Relaxed structures: BaFCl

In BaFCl, every Cl atom was replaced by Br or I. Each began in the structure of BaFCl, and the atoms and the lattice relaxed within its symmetry.

BaFBr (P4/nmm), relaxed in PBEsol (Quantum ESPRESSO):
{"group": "P4/nmm", "origin": 2, "cell": {"a": 4.471, "c": 7.407}, "sites": [["Ba", "2c", 0.25, 0.25, 0.8073], ["Br", "2c", 0.25, 0.25, 0.3519], ["F", "2a", 0.25, 0.75, 0]]}

BaFBr (P4/nmm), held on the lattice of BaFCl, relaxed in PBEsol (Quantum ESPRESSO):
{"group": "P4/nmm", "origin": 2, "cell": {"a": 4.359, "c": 7.188}, "sites": [["Ba", "2c", 0.25, 0.25, 0.8029], ["Br", "2c", 0.25, 0.25, 0.3533], ["F", "2a", 0.25, 0.75, 0]]}

BaFBr (P4/nmm), held on the lattice of BaFCl, relaxed in PBE (VASP):
{"group": "P4/nmm", "origin": 2, "cell": {"a": 4.428, "c": 7.322}, "sites": [["Ba", "2c", 0.25, 0.25, 0.8045], ["Br", "2c", 0.25, 0.25, 0.3538], ["F", "2a", 0.25, 0.75, 0]]}

BaFBr (P4/nmm), held on the lattice of BaFCl, relaxed in r2SCAN (VASP):
{"group": "P4/nmm", "origin": 2, "cell": {"a": 4.4, "c": 7.23}, "sites": [["Ba", "2c", 0.25, 0.25, 0.8048], ["Br", "2c", 0.25, 0.25, 0.3513], ["F", "2a", 0.25, 0.75, 0]]}
